Relaxed structures: YWAs3

In YWAs3, a fraction x of the W atoms was replaced by Mo. Every composition used one cell of 10 atoms with 2 of these sites, and the atoms and the lattice relaxed.

YWAs3 (P21/m), relaxed in MS-B86bl (VASP):
{"group": "P2_1/m", "cell": {"a": 7.41, "b": 4.294, "c": 10.134, "beta": 108.95}, "sites": [["As", "2e", 0.0655, 0.75, 0.6605], ["As", "2e", 0.3829, 0.25, 0.9327], ["As", "2e", 0.413, 0.25, 0.3331], ["W", "2e", 0.3894, 0.75, 0.8098], ["Y", "2e", 0.2275, 0.75, 0.4347]]}

Y2MoWAs6 (Pm), relaxed in PBEsol (VASP):
{"group": "Pm", "cell": {"a": 7.318, "b": 4.194, "c": 10.079, "beta": 108.75}, "sites": [["As", "1a", 0.3745, 0, 0.9349], ["As", "1a", 0.4103, 0, 0.3332], ["As", "1a", 0.9379, 0, 0.3406], ["As", "1b", 0.0627, 0.5, 0.6604], ["As", "1b", 0.5881, 0.5, 0.6654], ["As", "1b", 0.6269, 0.5, 0.0649], ["Mo", "1b", 0.3892, 0.5, 0.8093], ["W", "1a", 0.6115, 0, 0.1906], ["Y", "1a", 0.77, 0, 0.5629], ["Y", "1b", 0.2288, 0.5, 0.4377]]}

Y2MoWAs6 (Pm), relaxed in MS-B86bl (VASP):
{"group": "Pm", "cell": {"a": 7.428, "b": 4.271, "c": 10.2, "beta": 109.84}, "sites": [["As", "1a", 0.3824, 0, 0.9325], ["As", "1a", 0.41, 0, 0.3305], ["As", "1a", 0.9335, 0, 0.3432], ["As", "1b", 0.0675, 0.5, 0.6575], ["As", "1b", 0.5888, 0.5, 0.6675], ["As", "1b", 0.6175, 0.5, 0.0683], ["Mo", "1b", 0.3923, 0.5, 0.809], ["W", "1a", 0.6088, 0, 0.1911], ["Y", "1a", 0.7697, 0, 0.5659], ["Y", "1b", 0.2295, 0.5, 0.4345]]}

YMoAs3 (P21/m), relaxed in PBEsol (VASP):
{"group": "P2_1/m", "cell": {"a": 7.353, "b": 4.171, "c": 10.155, "beta": 110.06}, "sites": [["As", "2e", 0.0649, 0.75, 0.6553], ["As", "2e", 0.376, 0.25, 0.9331], ["As", "2e", 0.4083, 0.25, 0.3321], ["Mo", "2e", 0.3925, 0.75, 0.8079], ["Y", "2e", 0.2315, 0.75, 0.436]]}
